YIn2Ga2Sb5 (Immm)

YIn2Ga2Sb5 was modelled from ScIn2Ga2N5 (Immm; itself made from InN by substitution) by replacing Sc by Y, then replacing N by Sb.

VASP relaxed the cell in r2SCAN, with PBE PAW potentials (Ga_d, Y_sv, In_d, Sb), a 520 eV cutoff, Gaussian smearing of 0.1 eV. A copy was also relaxed with PBEsol (VASP) and the machine-learned potential MACE-MPA-0.

Computing times, on virtual CPUs of a shared Intel Xeon server
Method | k-points | One run
r2SCAN (VASP) | 8×8×8 | 3.1 min on 12 CPUs
PBEsol (VASP) | 8×8×8 | 2.6 min on 8 CPUs
TASK (VASP) | 8×8×8 | 19 min on 8 CPUs
HSE06 (VASP) | 5×5×5 | 1.9 h on 16 CPUs
MACE-MPA-0 | n/a | under 1 s on 1 CPU
One run is the wall time to compute the 10-atom cell from scratch, at fixed geometry with those k-points, plus any analysis of its bands, orbitals and charges, which differs between methods.

A machine-learned potential finds that this structure, once disturbed, distorts and gains at least 52 meV per atom. The density of states is a broadened average over interpolated bands, and can be 20% or more from the value at the Fermi level itself.

data_YIn2Ga2Sb5
_symmetry_space_group_name_H-M 'Immm'
_symmetry_Int_Tables_number 71
_cell_length_a 4.174
_cell_length_b 6.076
_cell_length_c 21.395
_cell_angle_alpha 90
_cell_angle_beta 90
_cell_angle_gamma 90
loop_
_atom_site_label
_atom_site_fract_x
_atom_site_fract_y
_atom_site_fract_z
Sb1 0 0.5 0
Sb2 0.5 0 0.1111
Sb3 0 0.5 0.205
Y1 0 0 0
Ga1 0 0 0.2022
In1 0 0 0.3981

At 0 K, MACE-MPA-0 finds it unstable, with imaginary vibration at the zone centre (down to 49i cm⁻¹).

Property | r2SCAN | PBEsol | MACE-MPA-0
Formation energy (eV/atom) | −0.166 | −0.118 | −0.122
Volume per atom (Å³) | 27.13 | 26.38 | 27.41
Density of states at E_F (states/eV per atom) | 0.62 | 0.64 | n/a

It has no band gap in r2SCAN.